LaYPtPd (F-43m)

This crystal was derived from LaYIrPd (F-43m) by replacing Ir by Pt.

How was it computed?
Structure relaxed by r2SCAN in our DFT code. Relaxed separately: PBEsol (our DFT code).

Computing times, on virtual CPUs of a shared AMD EPYC server
Method | k-points | One run
r2SCAN (our DFT code) | 10×10×10 | 32 s on 1 CPU
PBEsol (our DFT code) | 10×10×10 | 20 s on 1 CPU
OFR2 (VASP) | 10×10×10 | not given
SCAN (VASP) | 10×10×10 | not given
HSE06 (our DFT code) | 8×8×8 | 34 s on 4 CPUs
One run is the wall time to compute the 4-atom cell from scratch, at fixed geometry with those k-points, plus any analysis of its bands, orbitals and charges, which differs between methods.

A machine-learned potential finds that this structure, once disturbed, distorts and gains at least 96 meV per atom. The plasma energy is the unscreened one, from the bands' slopes on the Fermi surface, which was sampled on a fine grid of its own, and not on the k-mesh. It is not the plasmon's energy, which is shifted by transitions between bands. Among metals that have been measured, Drude fits to optical data mostly come within 10% of such values for simple and noble metals. They are up to about 40% lower for transition metals and their compounds, and lower still for strongly correlated ones. Spin-orbit coupling can matter with Pt: in tests on metals with 5d elements, it lowered the plasma energy by 5% typically and 17% at most. The product ρλ of resistivity and mean free path follows from the Fermi surface alone, which was sampled on a fine grid of its own, and not on the k-mesh. It assumes one mean free path λ for all electrons, and gives neither ρ nor λ by itself. The smaller it is, the less resistivity a thin film's or wire's surfaces add. As a guide to real films it is rough: among metals that have been measured, fits to resistivity against thickness match it for some, and are larger for most, at times tenfold. Spin-orbit coupling can matter with Pt: in tests on W and Pt, it raised ρλ by 10 to 25%.

Where are the atoms?
data_LaYPtPd
_symmetry_space_group_name_H-M 'F-43m'
_symmetry_Int_Tables_number 216
_cell_length_a 7.162
_cell_length_b 7.162
_cell_length_c 7.162
_cell_angle_alpha 90
_cell_angle_beta 90
_cell_angle_gamma 90
loop_
_atom_site_label
_atom_site_fract_x
_atom_site_fract_y
_atom_site_fract_z
Y1 0 0 0.5
Pd1 0.25 0.25 0.75
La1 0 0 0
Pt1 0.25 0.25 0.25

What does the calculation predict?
Property | Method and value
Formation energy (eV/atom) | r2SCAN gives −1.010, PBEsol gives −0.906
Volume per atom (Å³) | r2SCAN gives 22.97, PBEsol gives 22.16
Drude plasma energy (mean over directions), in eV | r2SCAN gives 5.47, PBEsol gives 5.50
Resistivity times mean free path, ρλ (mean over directions), in 10⁻¹⁶ Ω m² | r2SCAN gives 11.0, PBEsol gives 10.1

It has no band gap in r2SCAN. It has none in HSE06 either.

What is known of its stability?
At 0 K, PBEsol finds no imaginary vibration at the zone centre, though the machine-learned potential PET-OMat-S finds a vibration that is very soft or unstable.